Relaxed structures: CO2

A uniaxial stress strained CO2 along [100]. Positive strain is tensile. The atoms and the rest of the lattice relaxed, so that the only stress is the imposed one.

CO2 (Cmce), relaxed in PBEsol+D3 (SIESTA):
{"group": "Cmce", "cell": {"a": 5.206, "b": 4.901, "c": 6.295}, "sites": [["C", "4a", 0, 0, 0], ["O", "8f", 0, 0.1909, 0.1167]]}

CO2 (Cmce), -2.4% uniaxial strain along [100], relaxed in HSE06+D3 (VASP):
{"group": "Cmce", "cell": {"a": 5.448, "b": 4.993, "c": 6.607}, "sites": [["C", "4a", 0, 0, 0], ["O", "8f", 0, 0.186, 0.1057]]}

CO2 (Cmce), -2.4% uniaxial strain along [100], relaxed in rev-vdW-DF2 (VASP):
{"group": "Cmce", "cell": {"a": 5.29, "b": 4.881, "c": 6.555}, "sites": [["C", "4a", 0, 0, 0], ["O", "8f", 0, 0.1921, 0.1079]]}

CO2 (Cmce), -2.4% uniaxial strain along [100], relaxed in r2SCAN+D3(BJ) (VASP):
{"group": "Cmce", "cell": {"a": 5.188, "b": 4.772, "c": 6.487}, "sites": [["C", "4a", 0, 0, 0], ["O", "8f", 0, 0.1948, 0.1087]]}

CO2 (Cmce), -2.4% uniaxial strain along [100], relaxed in PBEsol+D3 (SIESTA):
{"group": "Cmce", "cell": {"a": 5.083, "b": 4.924, "c": 6.335}, "sites": [["C", "4a", 0, 0, 0], ["O", "8f", 0, 0.1874, 0.1185]]}

CO2 (Cmce), -1.2% uniaxial strain along [100], relaxed in HSE06+D3 (VASP):
{"group": "Cmce", "cell": {"a": 5.515, "b": 4.979, "c": 6.586}, "sites": [["C", "4a", 0, 0, 0], ["O", "8f", 0, 0.1877, 0.1049]]}

CO2 (Cmce), -1.2% uniaxial strain along [100], relaxed in rev-vdW-DF2 (VASP):
{"group": "Cmce", "cell": {"a": 5.355, "b": 4.87, "c": 6.54}, "sites": [["C", "4a", 0, 0, 0], ["O", "8f", 0, 0.1938, 0.1068]]}

CO2 (Cmce), -1.2% uniaxial strain along [100], relaxed in r2SCAN+D3(BJ) (VASP):
{"group": "Cmce", "cell": {"a": 5.251, "b": 4.771, "c": 6.45}, "sites": [["C", "4a", 0, 0, 0], ["O", "8f", 0, 0.1964, 0.1079]]}

CO2 (Cmce), -1.2% uniaxial strain along [100], relaxed in PBEsol+D3 (SIESTA):
{"group": "Cmce", "cell": {"a": 5.145, "b": 4.917, "c": 6.308}, "sites": [["C", "4a", 0, 0, 0], ["O", "8f", 0, 0.1893, 0.1175]]}

CO2 (Cmce), +1.2% uniaxial strain along [100], relaxed in HSE06+D3 (VASP):
{"group": "Cmce", "cell": {"a": 5.649, "b": 4.957, "c": 6.54}, "sites": [["C", "4a", 0, 0, 0], ["O", "8f", 0, 0.1913, 0.1026]]}

CO2 (Cmce), +1.2% uniaxial strain along [100], relaxed in rev-vdW-DF2 (VASP):
{"group": "Cmce", "cell": {"a": 5.486, "b": 4.867, "c": 6.493}, "sites": [["C", "4a", 0, 0, 0], ["O", "8f", 0, 0.1961, 0.1054]]}

CO2 (Cmce), +1.2% uniaxial strain along [100], relaxed in r2SCAN+D3(BJ) (VASP):
{"group": "Cmce", "cell": {"a": 5.379, "b": 4.771, "c": 6.393}, "sites": [["C", "4a", 0, 0, 0], ["O", "8f", 0, 0.1989, 0.1063]]}

CO2 (Cmce), +1.2% uniaxial strain along [100], relaxed in PBEsol+D3 (SIESTA):
{"group": "Cmce", "cell": {"a": 5.27, "b": 4.935, "c": 6.257}, "sites": [["C", "4a", 0, 0, 0], ["O", "8f", 0, 0.1903, 0.1166]]}

CO2 (Cmce), +2.4% uniaxial strain along [100], relaxed in HSE06+D3 (VASP) (doubtful: two programs disagree under rev-vdW-DF2):
{"group": "Cmce", "cell": {"a": 5.716, "b": 4.942, "c": 6.544}, "sites": [["C", "4a", 0, 0, 0], ["O", "8f", 0, 0.1921, 0.1024]]}

CO2 (Cmce), +2.4% uniaxial strain along [100], relaxed in rev-vdW-DF2 (VASP) (doubtful: two programs disagree under rev-vdW-DF2):
{"group": "Cmce", "cell": {"a": 5.551, "b": 4.844, "c": 6.482}, "sites": [["C", "4a", 0, 0, 0], ["O", "8f", 0, 0.1984, 0.1041]]}

CO2 (Cmce), +2.4% uniaxial strain along [100], relaxed in r2SCAN+D3(BJ) (VASP) (doubtful: two programs disagree under rev-vdW-DF2):
{"group": "Cmce", "cell": {"a": 5.443, "b": 4.773, "c": 6.369}, "sites": [["C", "4a", 0, 0, 0], ["O", "8f", 0, 0.1999, 0.1055]]}

CO2 (Cmce), +2.4% uniaxial strain along [100], other dimensions held, relaxed in HSE06+D3 (VASP):
{"group": "Cmce", "cell": {"a": 5.716, "b": 4.971, "c": 6.563}, "sites": [["C", "4a", 0, 0, 0], ["O", "8f", 0, 0.1908, 0.1023]]}

CO2 (Cmce), +2.4% uniaxial strain along [100], other dimensions held, relaxed in rev-vdW-DF2 (VASP):
{"group": "Cmce", "cell": {"a": 5.551, "b": 4.867, "c": 6.516}, "sites": [["C", "4a", 0, 0, 0], ["O", "8f", 0, 0.1969, 0.1042]]}

CO2 (Cmce), +2.4% uniaxial strain along [100], other dimensions held, relaxed in r2SCAN+D3(BJ) (VASP):
{"group": "Cmce", "cell": {"a": 5.443, "b": 4.77, "c": 6.42}, "sites": [["C", "4a", 0, 0, 0], ["O", "8f", 0, 0.1994, 0.1054]]}

CO2 (Cmce), +2.4% uniaxial strain along [100], other dimensions held, relaxed in PBEsol+D3 (SIESTA):
{"group": "Cmce", "cell": {"a": 5.333, "b": 4.898, "c": 6.296}, "sites": [["C", "4a", 0, 0, 0], ["O", "8f", 0, 0.1929, 0.1149]]}
